Relaxed structures: ZrSiO4

In ZrSiO4, one Zr atom in 8 was replaced by Fe, Cu or Ir. All runs used one cell of 48 atoms, in which the atoms and the lattice relaxed.

ZrSiO4 (I41/a), relaxed in HSE12s:
{"group": "I4_1/a", "origin": 2, "cell": {"a": 4.71, "c": 10.44}, "sites": [["O", "16f", 0.1565, 0.0088, 0.2974], ["Si", "4b", 0, 0.25, 0.625], ["Zr", "4a", 0, 0.25, 0.125]]}

Fe substituting for Zr in ZrSiO4 (I41/a), 1 in 8, spin-polarized, relaxed in r2SCAN:
{"group": "I-4", "cell": {"a": 6.682, "c": 21.088}, "sites": [["Fe", "2c", 0, 0.5, 0.25], ["O", "8g", 0.041, 0.3, 0.8357], ["O", "8g", 0.0414, 0.8, 0.5866], ["O", "8g", 0.0427, 0.3001, 0.3364], ["O", "8g", 0.0428, 0.8014, 0.0863], ["O", "8g", 0.0503, 0.2113, 0.2115], ["O", "8g", 0.0504, 0.2078, 0.7114], ["O", "8g", 0.0506, 0.7076, 0.4615], ["O", "8g", 0.051, 0.7083, 0.961], ["Si", "4e", 0, 0, 0.2494], ["Si", "4f", 0, 0.5, 0.5006], ["Si", "8g", 0.2495, 0.2502, 0.8746], ["Zr", "2a", 0, 0, 0], ["Zr", "2b", 0, 0, 0.5], ["Zr", "2d", 0, 0.5, 0.75], ["Zr", "8g", 0.2462, 0.7467, 0.3744]]}

Fe substituting for Zr in ZrSiO4 (I41/a), 1 in 8, spin-polarized, relaxed in PBEsol (doubtful):
{"group": "I-4", "cell": {"a": 6.665, "c": 20.971}, "sites": [["Fe", "2c", 0, 0.5, 0.25], ["O", "8g", 0.038, 0.2963, 0.8348], ["O", "8g", 0.0403, 0.801, 0.0862], ["O", "8g", 0.0408, 0.7982, 0.5862], ["O", "8g", 0.0411, 0.2989, 0.3361], ["O", "8g", 0.0488, 0.2102, 0.7103], ["O", "8g", 0.0497, 0.2166, 0.213], ["O", "8g", 0.0497, 0.7093, 0.4611], ["O", "8g", 0.0504, 0.7099, 0.9606], ["Si", "4e", 0, 0, 0.2507], ["Si", "4f", 0, 0.5, 0.5007], ["Si", "8g", 0.2488, 0.2493, 0.8744], ["Zr", "2a", 0, 0, 0], ["Zr", "2b", 0, 0, 0.5], ["Zr", "2d", 0, 0.5, 0.75], ["Zr", "8g", 0.2446, 0.7479, 0.3744]]}

Fe substituting for Zr in ZrSiO4 (I41/a), 1 in 8, spin-polarized, relaxed in r2SCAN+rVV10:
{"group": "I-4", "cell": {"a": 6.672, "c": 21.012}, "sites": [["Fe", "2c", 0, 0.5, 0.25], ["O", "8g", 0.041, 0.3, 0.8355], ["O", "8g", 0.0416, 0.8001, 0.5865], ["O", "8g", 0.0427, 0.3005, 0.3361], ["O", "8g", 0.0428, 0.8014, 0.0862], ["O", "8g", 0.0504, 0.2114, 0.2114], ["O", "8g", 0.0504, 0.2078, 0.7112], ["O", "8g", 0.0506, 0.7076, 0.4613], ["O", "8g", 0.0511, 0.7083, 0.9608], ["Si", "4e", 0, 0, 0.2494], ["Si", "4f", 0, 0.5, 0.5006], ["Si", "8g", 0.2496, 0.2501, 0.8746], ["Zr", "2a", 0, 0, 0], ["Zr", "2b", 0, 0, 0.5], ["Zr", "2d", 0, 0.5, 0.75], ["Zr", "8g", 0.2462, 0.7468, 0.3744]]}

Cu substituting for Zr in ZrSiO4 (I41/a), 1 in 8, spin-polarized, relaxed in r2SCAN (doubtful: the cells may differ in a second way, such as a distortion that only some of them made, so their differences needn't come from the stated change):
48
Lattice="4.7064 4.7484 0 4.7025 -4.7445 0 -4.7044 -0.0019 -10.5938" pbc="T T T"
Zr -0.001 -0.003 -10.578
Zr 4.696 0.009 -10.578
O -1.129 -3.121 -9.764
O 1.118 -1.62 -9.764
O -1.146 1.628 -9.792
O 1.139 3.123 -9.792
O 3.57 -0.737 -8.791
O 1.125 0.743 -8.791
O 1.141 -3.99 -8.746
O -1.152 -0.752 -8.746
Cu -0.003 2.376 -8.355
Zr -0.005 -2.371 -7.932
Si -2.357 0.001 -7.908
Si 2.348 0.003 -7.943
O 1.615 -1.232 -7.13
O -1.573 1.237 -7.113
O 3.081 1.239 -7.13
O 1.567 3.514 -7.113
O 0.76 -3.5 -6.112
O -0.771 -1.242 -6.112
O 3.938 -1.154 -6.046
O 0.758 1.16 -6.046
Zr 2.426 -2.358 -5.306
Si -0.017 -0.037 -5.27
Si 4.713 0.044 -5.27
Zr 2.27 2.365 -5.306
O 1.213 -0.78 -4.457
O 3.483 0.787 -4.457
O 5.918 -0.726 -4.45
O -1.222 0.732 -4.45
O 5.922 1.627 -3.458
O 3.48 3.128 -3.458
O 3.483 -1.624 -3.436
O 1.212 1.63 -3.436
Si 4.699 -2.369 -2.619
Zr 2.348 0.003 -2.643
Zr 7.052 0.005 -2.648
Si 4.701 2.378 -2.648
O 3.959 -3.591 -1.802
O 0.734 -1.142 -1.824
O 5.439 -1.147 -1.802
O 3.961 1.149 -1.824
O 3.077 -1.148 -0.794
O 7.791 -1.13 -0.816
O 6.314 1.141 -0.816
O 1.618 1.154 -0.794
Si 7.041 -2.34 0
Si 7.063 2.351 0

Cu substituting for Zr in ZrSiO4 (I41/a), 1 in 8, spin-polarized, relaxed in PBEsol (doubtful: the cells may differ in a second way, such as a distortion that only some of them made, so their differences needn't come from the stated change):
48
Lattice="4.7036 4.7444 0 4.7017 -4.7424 0 -4.7026 -0.001 -10.5222" pbc="T T T"
Zr -0.005 0.003 -10.506
Zr 4.699 0.002 -10.506
O -1.121 -3.129 -9.688
O 1.111 -1.61 -9.688
O -1.151 1.616 -9.719
O 1.143 3.133 -9.719
O 1.134 -3.982 -8.696
O -1.144 -0.756 -8.696
O 3.566 -0.744 -8.745
O 1.128 0.749 -8.745
Cu -0.004 2.374 -8.282
Zr -0.005 -2.369 -7.883
Si 2.347 0.003 -7.883
Si -2.356 0.002 -7.85
O 1.604 -1.238 -7.07
O 3.09 1.244 -7.07
O -1.567 1.24 -7.049
O 1.559 3.508 -7.049
O 0.769 -3.493 -6.083
O -0.779 -1.245 -6.083
O 3.918 -1.15 -6.019
O 0.776 1.155 -6.019
Zr 2.424 -2.355 -5.269
Zr 2.27 2.361 -5.269
Si -0.016 -0.036 -5.236
Si 4.709 0.042 -5.236
O 1.213 -0.791 -4.413
O 5.917 -0.737 -4.41
O -1.223 0.743 -4.41
O 3.481 0.796 -4.413
O 3.478 -1.615 -3.423
O 1.216 1.621 -3.423
O 5.923 1.615 -3.449
O 3.475 3.135 -3.449
Si 4.698 -2.368 -2.601
Zr 2.347 0.003 -2.625
Zr 7.05 0.004 -2.629
Si 4.699 2.375 -2.634
O 3.949 -3.593 -1.779
O 0.742 -1.139 -1.802
O 5.446 -1.143 -1.779
O 3.951 1.145 -1.802
O 3.087 -1.145 -0.801
O 7.797 -1.126 -0.825
O 6.302 1.134 -0.825
O 1.607 1.151 -0.801
Si 7.037 -2.337 -0.001
Si 7.062 2.345 -0.001

Cu substituting for Zr in ZrSiO4 (I41/a), 1 in 8, spin-polarized, relaxed in r2SCAN+rVV10 (doubtful: the cells may differ in a second way, such as a distortion that only some of them made, so their differences needn't come from the stated change):
48
Lattice="4.6985 4.7406 0 4.6953 -4.7374 0 -4.6969 -0.0016 -10.5523" pbc="T T T"
Si 2.334 -2.339 -10.55
Zr -0.003 -0.002 -10.535
Zr 4.691 0.008 -10.535
Si 2.354 2.345 -10.55
O -1.127 -3.117 -9.721
O 1.116 -1.617 -9.721
O -1.142 1.627 -9.747
O 1.135 3.117 -9.747
O 3.565 -0.738 -8.756
O 1.123 0.744 -8.756
O 1.139 -3.983 -8.716
O -1.15 -0.751 -8.716
Cu -0.004 2.372 -8.311
Zr -0.005 -2.367 -7.902
Si -2.353 0.002 -7.877
Si 2.344 0.003 -7.911
O 1.612 -1.23 -7.096
O -1.567 1.239 -7.085
O 3.076 1.236 -7.096
O 1.56 3.505 -7.085
O 0.762 -3.495 -6.093
O -0.772 -1.239 -6.093
O 3.936 -1.155 -6.033
O 0.753 1.161 -6.033
Zr 2.421 -2.355 -5.285
Si -0.018 -0.036 -5.252
Si 4.706 0.042 -5.252
Zr 2.267 2.361 -5.285
O 1.211 -0.777 -4.438
O 5.909 -0.725 -4.43
O -1.221 0.732 -4.43
O 3.478 0.783 -4.438
O 3.478 -1.621 -3.428
O 1.211 1.628 -3.428
O 5.913 1.625 -3.45
O 3.474 3.122 -3.45
Si 4.692 -2.365 -2.61
Zr 2.344 0.003 -2.632
Zr 7.041 0.005 -2.636
Si 4.693 2.373 -2.638
O 3.953 -3.586 -1.791
O 0.733 -1.14 -1.813
O 5.43 -1.145 -1.791
O 3.956 1.147 -1.813
O 3.072 -1.146 -0.794
O 7.779 -1.129 -0.816
O 6.303 1.138 -0.816
O 1.617 1.152 -0.794

Ir substituting for Zr in ZrSiO4 (I41/a), 1 in 8, spin-polarized, relaxed in r2SCAN (doubtful: the cells may differ in a second way, such as a distortion that only some of them made, so their differences needn't come from the stated change):
48
Lattice="4.7814 4.7257 0 4.7309 -4.6753 0 -4.7562 -0.0252 -10.6021" pbc="T T T"
Zr -0.017 0.078 -10.589
Zr 0.043 4.631 -10.589
O -1.223 1.537 -9.881
O 1.249 3.172 -9.881
O -1.176 -3.139 -9.773
O 1.151 -1.552 -9.773
O 1.11 -3.936 -8.782
O -1.135 -0.756 -8.782
O 3.664 -0.802 -8.694
O 1.093 0.836 -8.694
Zr -0.012 -2.346 -7.981
Si -2.378 -0.008 -8.02
Si 2.378 0.017 -7.976
Ir 0.013 2.355 -7.543
O 1.62 -1.183 -7.12
O -1.657 1.202 -7.133
O 3.137 1.217 -7.12
O 1.683 3.508 -7.133
O -0.752 -1.228 -6.126
O 4.02 -1.208 -6.099
O 0.736 1.242 -6.099
O 5.508 1.262 -6.126
Zr 2.314 -2.342 -5.3
Si -0.041 -0.017 -5.29
Si 4.797 0.051 -5.29
Zr 2.442 2.376 -5.3
O 1.221 -0.704 -4.507
O 6.005 -0.709 -4.499
O -1.248 0.743 -4.499
O 3.535 0.738 -4.507
O 3.519 -1.589 -3.491
O 1.237 1.623 -3.491
O 5.979 1.644 -3.502
O 3.559 3.116 -3.502
Si 4.769 2.38 -2.658
Si 4.744 -2.32 -2.644
Zr 2.378 0.017 -2.639
Zr 7.134 0.042 -2.628
O 3.974 -3.55 -1.859
O 0.746 -1.125 -1.87
O 5.513 -1.091 -1.859
O 4.011 1.159 -1.87
O 3.18 -1.127 -0.863
O 1.576 1.161 -0.863
O 7.868 -1.094 -0.835
O 6.401 1.179 -0.835
Si 2.407 -2.33 -0.033
Si 7.081 -2.311 -0.033

Ir substituting for Zr in ZrSiO4 (I41/a), 1 in 8, spin-polarized, relaxed in PBEsol (doubtful: the cells may differ in a second way, such as a distortion that only some of them made, so their differences needn't come from the stated change):
48
Lattice="4.7775 4.7232 0 4.7265 -4.6722 0 -4.752 -0.0255 -10.5249" pbc="T T T"
Zr -0.017 0.076 -10.513
Zr 0.043 4.631 -10.513
O -1.232 1.518 -9.792
O 1.258 3.189 -9.792
O -1.179 -3.155 -9.686
O 1.154 -1.533 -9.686
O 1.099 -3.92 -8.732
O -1.125 -0.769 -8.732
O 3.677 -0.816 -8.64
O 1.076 0.851 -8.64
Si -2.376 -0.008 -7.978
Zr -0.013 -2.344 -7.917
Si 2.376 0.017 -7.935
Ir 0.013 2.353 -7.485
O 1.612 -1.183 -7.062
O -1.647 1.202 -7.078
O 3.14 1.217 -7.062
O 1.673 3.504 -7.078
O 0.736 -3.452 -6.092
O -0.761 -1.237 -6.092
O 4.008 -1.202 -6.06
O 0.745 1.237 -6.06
Zr 2.32 -2.337 -5.265
Zr 2.433 2.372 -5.265
Si -0.044 -0.024 -5.248
Si 4.796 0.059 -5.248
O 3.474 -3.923 -4.453
O 1.226 -0.714 -4.461
O 6.005 -0.714 -4.453
O 3.526 0.749 -4.461
O 3.515 -1.581 -3.475
O 1.238 1.615 -3.475
O 5.976 1.634 -3.487
O 3.554 3.124 -3.487
Si 4.739 -2.319 -2.617
Zr 2.376 0.017 -2.625
Zr 7.128 0.043 -2.613
Si 4.765 2.379 -2.635
O 3.959 -3.552 -1.83
O 0.756 -1.12 -1.846
O 5.52 -1.086 -1.83
O 3.997 1.154 -1.846
O 3.19 -1.127 -0.87
O 1.562 1.162 -0.87
O 7.875 -1.092 -0.838
O 6.382 1.177 -0.838
Si 2.405 -2.33 -0.033
Si 7.073 -2.307 -0.033

Ir substituting for Zr in ZrSiO4 (I41/a), 1 in 8, spin-polarized, relaxed in r2SCAN+rVV10 (doubtful: the cells may differ in a second way, such as a distortion that only some of them made, so their differences needn't come from the stated change):
48
Lattice="4.7733 4.7182 0 4.7247 -4.6697 0 -4.749 -0.0243 -10.5612" pbc="T T T"
Zr -0.017 0.077 -10.548
Zr 0.041 4.626 -10.548
O -1.221 1.537 -9.833
O 1.246 3.166 -9.833
O -1.175 -3.137 -9.73
O 1.151 -1.548 -9.73
O 1.108 -3.93 -8.753
O -1.132 -0.755 -8.753
O 3.661 -0.802 -8.664
O 1.089 0.835 -8.664
Si -2.374 -0.008 -7.993
Zr -0.012 -2.342 -7.949
Si 2.375 0.017 -7.948
Ir 0.012 2.352 -7.519
O 1.619 -1.182 -7.09
O -1.655 1.201 -7.106
O 3.131 1.215 -7.09
O 1.68 3.502 -7.106
O -0.75 -1.227 -6.107
O 4.014 -1.205 -6.079
O 0.736 1.239 -6.079
O 5.499 1.26 -6.107
Zr 2.314 -2.338 -5.281
Si -0.04 -0.018 -5.269
Si 4.79 0.051 -5.269
Zr 2.436 2.371 -5.281
O 1.221 -0.703 -4.485
O 5.996 -0.708 -4.478
O -1.247 0.742 -4.478
O 3.529 0.737 -4.485
O 3.514 -1.588 -3.481
O 1.235 1.622 -3.481
O 5.97 1.641 -3.492
O 3.553 3.111 -3.492
Si 4.737 -2.318 -2.633
Zr 2.375 0.017 -2.63
Zr 7.124 0.041 -2.619
Si 4.761 2.376 -2.647
O 0.745 -1.123 -1.858
O 4.004 1.157 -1.858
O 3.97 -3.546 -1.847
O 5.504 -1.09 -1.847
O 3.175 -1.126 -0.861
O 1.574 1.16 -0.861
O 7.857 -1.094 -0.834
O 6.39 1.176 -0.834
Si 2.402 -2.328 -0.03
Si 7.072 -2.308 -0.03

Ir substituting for Zr in ZrSiO4 (I41/a), 1 in 8, spin-polarized, relaxed in HSE06 (doubtful: the cells may differ in a second way, such as a distortion that only some of them made, so their differences needn't come from the stated change):
48
Lattice="4.7706 4.713 0 4.7183 -4.6608 0 -4.7444 -0.0261 -10.5699" pbc="T T T"
Zr -0.019 0.079 -10.557
Zr 0.045 4.617 -10.557
O -1.224 1.526 -9.856
O 1.25 3.17 -9.856
O -1.175 -3.137 -9.741
O 1.149 -1.541 -9.741
O 1.105 -3.919 -8.757
O -1.131 -0.759 -8.757
O 3.662 -0.809 -8.655
O 1.083 0.845 -8.655
Zr -0.013 -2.339 -7.956
Si -2.372 -0.009 -7.998
Si 2.372 0.018 -7.95
Ir 0.013 2.348 -7.514
O 1.612 -1.181 -7.095
O -1.645 1.201 -7.115
O 3.133 1.216 -7.095
O 1.671 3.495 -7.115
O -0.753 -1.224 -6.109
O 4.011 -1.212 -6.081
O 0.734 1.247 -6.081
O 5.498 1.259 -6.109
Zr 2.305 -2.335 -5.282
Si -0.04 -0.014 -5.274
Si 4.785 0.049 -5.274
Zr 2.44 2.37 -5.282
O 1.22 -0.704 -4.493
O 5.992 -0.708 -4.485
O -1.247 0.743 -4.485
O 3.525 0.739 -4.493
O 3.509 -1.581 -3.481
O 1.236 1.616 -3.481
O 5.966 1.638 -3.493
O 3.549 3.11 -3.493
Si 4.758 2.374 -2.65
Si 4.732 -2.313 -2.635
Zr 2.372 0.018 -2.632
Zr 7.117 0.044 -2.619
O 3.959 -3.54 -1.852
O 0.746 -1.12 -1.865
O 5.504 -1.086 -1.852
O 3.999 1.155 -1.865
O 3.178 -1.122 -0.865
O 1.566 1.158 -0.865
O 7.852 -1.088 -0.833
O 6.382 1.175 -0.833
Si 2.403 -2.323 -0.036
Si 7.061 -2.303 -0.036

Ir substituting for Zr in ZrSiO4 (I41/a), 1 in 8, spin-polarized, relaxed in HSE12s (doubtful: the cells may differ in a second way, such as a distortion that only some of them made, so their differences needn't come from the stated change):
48
Lattice="4.7506 4.6927 0 4.7009 -4.643 0 -4.7258 -0.0248 -10.5177" pbc="T T T"
Zr -0.018 0.079 -10.505
Zr 0.043 4.598 -10.505
O -1.218 1.525 -9.806
O 1.244 3.152 -9.806
O -1.17 -3.121 -9.692
O 1.146 -1.538 -9.692
O 1.103 -3.907 -8.715
O -1.128 -0.752 -8.715
O 3.646 -0.806 -8.609
O 1.08 0.839 -8.609
Si -2.363 -0.008 -7.959
Zr -0.012 -2.329 -7.917
Si 2.363 0.017 -7.909
Ir 0.013 2.338 -7.48
O 1.609 -1.176 -7.059
O -1.639 1.197 -7.084
O 3.117 1.209 -7.059
O 1.664 3.479 -7.084
O -0.746 -1.216 -6.08
O 4 -1.21 -6.052
O 0.726 1.244 -6.052
O 5.472 1.25 -6.08
Zr 2.297 -2.325 -5.256
Zr 2.429 2.359 -5.256
Si -0.038 -0.013 -5.248
Si 4.764 0.046 -5.248
O 1.214 -0.698 -4.469
O 5.968 -0.703 -4.463
O -1.242 0.737 -4.463
O 3.512 0.732 -4.469
O 3.496 -1.579 -3.465
O 1.23 1.613 -3.465
O 5.942 1.633 -3.476
O 3.535 3.093 -3.476
Si 4.714 -2.305 -2.623
Zr 2.363 0.017 -2.618
Zr 7.089 0.042 -2.606
Si 4.738 2.363 -2.637
O 0.74 -1.117 -1.855
O 3.986 1.151 -1.855
O 3.949 -3.525 -1.842
O 5.478 -1.084 -1.842
O 3.162 -1.119 -0.86
O 1.564 1.153 -0.86
O 7.817 -1.086 -0.829
O 6.36 1.169 -0.829
Si 2.393 -2.313 -0.034
Si 7.034 -2.296 -0.034
